PtCuAl6 (Pmmm)

The starting structure is that of CuAl3 (P4/mmm), with half of the Cu replaced by Pt in one ordered arrangement.

Structure relaxed by r2SCAN in our DFT code. Relaxed separately: PBEsol (our DFT code), the machine-learned potential PET-OMAD-S and the hybrid HSE06 (our DFT code).

Computing times, on virtual CPUs of a shared AMD EPYC server
Method | k-points | One run
r2SCAN (our DFT code) | 13×7×5 | 49 s on 1 CPU
r2SCAN (VASP) | 13×7×5 | not given
PBEsol (our DFT code) | 13×7×5 | 39 s on 1 CPU
OFR2 (VASP) | 13×7×5 | not given
rSCAN (VASP) | 13×7×5 | not given
HSE06 (our DFT code) | 12×7×5 | 59 s on 6 CPUs
PET-OMAD-S | n/a | under 1 s on 1 CPU
One run is the wall time to compute the 8-atom cell from scratch, at fixed geometry with those k-points, plus any analysis of its bands, orbitals and charges, which differs between methods.

HSE06 tends to make a metal's bands too wide and its moments too large, so a GGA is often nearer to measurement. The density of states is a broadened average over interpolated bands, and can be 20% or more from the value at the Fermi level itself.

The crystal is orthorhombic (Pmmm). Its primitive cell in POSCAR format:
PtCuAl6
1.0
2.7765 0 0
0 5.6206 0
0 0 7.6706
Al Cu Pt
6 1 1
Direct
0 0 0.5
0.5 0.2452 0.2274
0.5 0.2452 0.7726
0 0.5 0.5
0.5 0.7548 0.2274
0.5 0.7548 0.7726
0 0 0
0 0.5 0

At 0 K, PBEsol finds no imaginary vibration at the zone centre.

Formation energy (eV/atom): r2SCAN gives −0.307, PBEsol gives −0.299, PET-OMAD-S gives −0.285, HSE06 gives −0.329
Bulk modulus (GPa): PBEsol gives 109, PET-OMAD-S gives 104, HSE06 gives 108
Density of states within 0.4 eV of E_F (states/eV per atom): r2SCAN gives 0.31, PBEsol gives 0.32, HSE06 gives 0.29
Shear modulus (GPa): PET-OMAD-S gives 37, HSE06 gives 50